Relaxed structures: ZrN

Biaxial strain was applied to ZrN in the (0001) plane. Positive strain is tensile. The atoms and the rest of the lattice relaxed, so that the only stress is the imposed one.

ZrN (P63/mmc), -4.5% biaxial strain in the (0001) plane, relaxed in PBEsol (VASP):
{"group": "P6_3/mmc", "cell": {"a": 3.023, "c": 5.587}, "sites": [["N", "2a", 0, 0, 0], ["Zr", "2c", "1/3", "2/3", 0.25]]}

ZrN (P63/mmc), -4.5% biaxial strain in the (0001) plane, other dimensions held, relaxed in PBEsol (VASP):
{"group": "P6_3/mmc", "cell": {"a": 3.023, "c": 5.441}, "sites": [["N", "2a", 0, 0, 0], ["Zr", "2c", "1/3", "2/3", 0.25]]}
